Crystal record: Bi2OSCl2 (P-4m2)

Bi2OSCl2 was derived from Bi2OSBr2 (P-4m2; itself made from BiOCl by substitution) by replacing Br by Cl.

How was it computed?
The geometry is from PBE+D3(BJ) (our DFT code, 420 eV cutoff) under symmetry constraints. Single-point runs followed with the hybrid HSE03 (VASP). Values from r2SCAN+D4 (our DFT code) follow a separate relaxation.

Computing times, on virtual CPUs of a shared Intel Xeon (Granite Rapids) server
Method | k-points | One run
PBE+D3(BJ) (our DFT code) | 6×6×3 | 21 s on 1 CPU
r2SCAN+D4 (our DFT code) | 6×6×3 | 28 s on 1 CPU
HSE03 (VASP) | 4×4×2 | not given
One run is the wall time to compute the 6-atom cell from scratch, at fixed geometry with those k-points, plus any analysis of its bands, orbitals and charges, which differs between methods.

A machine-learned potential finds that this structure, once disturbed, distorts and gains at least 109 meV per atom. Spin-orbit coupling is left out of the properties listed below, though the crystal holds Bi. The formation energy's elemental references include the S8 molecule.

Where are the atoms?
The crystal is tetragonal, P-4m2 (No. 115), with a = 4.208 Å, c = 7.341 Å. Its sites are O 1a (0, 0, 0); S 1b (1/2, 1/2, 0); Cl 2g (0, 1/2, 0.359); Bi 2g (1/2, 0, 0.200).

What does the calculation predict?
Property | Method and value
Band gap (eV) | PBE+D3(BJ) gives 1.25, HSE03 gives 1.89, r2SCAN+D4 gives 1.60
Formation energy (eV/atom) | PBE+D3(BJ) gives −0.886, r2SCAN+D4 gives −0.930
Volume per atom (Å³) | PBE+D3(BJ) gives 21.66, r2SCAN+D4 gives 21.74
Harmonic-mean electron mass (m_e) | PBE+D3(BJ) gives 0.284, r2SCAN+D4 gives 0.290
Harmonic-mean hole mass (m_e) | r2SCAN+D4 gives 0.75
Highest TO phonon at Γ (cm⁻¹) | PBE+D3(BJ) gives 359, r2SCAN+D4 gives 372

In PBE+D3(BJ) the gap is indirect; the valence edge is mainly O p and S p; the conduction edge is mainly Bi p.

What is known of its stability?
At 0 K, PBE+D3(BJ) finds it unstable, with imaginary vibration at the zone centre (down to 82i cm⁻¹).